Ca4Mn5P5 (Amm2)

The starting structure is that of Ca4Pd5P5 (Cmcm), with Pd replaced by Mn.

VASP relaxed the atoms and the lattice in PBE, with PBE PAW potentials (P, Ca_pv, Mn_pv), a 520 eV cutoff, Gaussian smearing of 0.1 eV and 7×4×7 k-points along the computed cell's own vectors. The spins are collinear and spin–orbit coupling is left out, so no moment has an orbital part. An atom's moment is the part within a sphere round it, so the atoms' moments needn't add up to the cell's. In a test, such moments on V to Ni lay typically 0.2 to 0.4 μB from measured ordered moments. In a test, a search of spin orders like the one below ended with antiparallel spins for three in four known antiferromagnets, and with parallel ones for seven in eight ferromagnets.

Computing times, on virtual CPUs of a shared Intel Xeon server
Method | k-points | Work | Runs | Total CPU time
PBE (VASP) | 7×4×7 | 1 cell of 28 atoms, relaxed | 8 | 47 h
A total includes any relaxation, mostly from another method's geometry, and further runs for band edges, spin states, other properties or references, whose cells and meshes can differ.

The relaxed crystal lies within 0.1 Å of the higher symmetry Cmcm. In a test of crystals so near a higher symmetry, about one in twenty had stopped over 1 meV per atom short of its minimum. The PBE formation energy is against the pure elements, each relaxed by the same method, and has no fitted corrections. In a test on known compounds, such values lay typically 0.05 eV per atom from measured enthalpies, and over 0.18 in one case of ten. It doesn't show whether the crystal is stable against other compounds.

The crystal is orthorhombic, Amm2 (No. 38), with a = 7.753 Å, b = 3.948 Å, c = 33.494 Å. These and the sites are of the conventional cell, and the computed one has 28 atoms.

Element | Site | Position | Spin moment in PBE (μB)
P | 2a | 0, 0, 0.2615 | −0.04
P | 2a | 0, 0, 0.0448 | −0.07
P | 2b | 1/2, 0, 0.0422 | −0.08
P | 2b | 1/2, 0, 0.9553 | −0.08
P | 2a | 0, 0, 0.9573 | −0.08
P | 2b | 1/2, 0, 0.6444 | 0.02
P | 2a | 0, 0, 0.3554 | 0.00
P | 2b | 1/2, 0, 0.3439 | −0.01
P | 2b | 1/2, 0, 0.7391 | 0.01
P | 2a | 0, 0, 0.6564 | −0.02
Ca | 4c | 0.2296, 0, 0.8109 | 0.02
Ca | 4c | 0.2723, 0, 0.1894 | 0.02
Ca | 4c | 0.2482, 0, 0.5766 | −0.02
Ca | 4c | 0.2519, 0, 0.4231 | −0.03
Mn | 2a | 0, 0, 0.7266 | 3.45
Mn | 2b | 1/2, 0, 0.2739 | −3.49
Mn | 4c | 0.2499, 0, 0.9997 | 2.22
Mn | 2a | 0, 0, 0.8881 | 3.01
Mn | 2b | 1/2, 0, 0.1118 | 3.07
Mn | 2a | 0, 0, 0.1172 | 3.35
Mn | 2b | 1/2, 0, 0.8831 | 3.31
Mn | 2a | 0, 0, 0.5005 | 2.51
Mn | 2b | 1/2, 0, 0.4991 | 2.45

Property | Method and value
Net spin moment of the 28-atom cell | PBE gives 22.82 μB
Formation energy | PBE gives −0.563 eV/atom
Volume | PBE gives 18.31 Å³ per atom

In PBE the state given has antiparallel spins that don't cancel, and no gap or one of under 0.1 eV. Its spins started with sizes of 4 μB on Mn. The crystal was first relaxed from a start with parallel spins, and two other patterns of signs were then tried at that geometry. The lower lay 18 meV per atom of Mn below the first state, so it was relaxed in its turn and is the one given. The first had parallel spins, with a net moment of 30.87 μB for this cell. An order that wasn't tried may lie lower. The relaxation kept the symmetry of the atoms and their starting spins. Any distortions of under 0.02 Å were then averaged out. The crystal started in the space group Cmcm and ended in Amm2. That change may belong to this one state at 0 K, and need not be seen in a sample.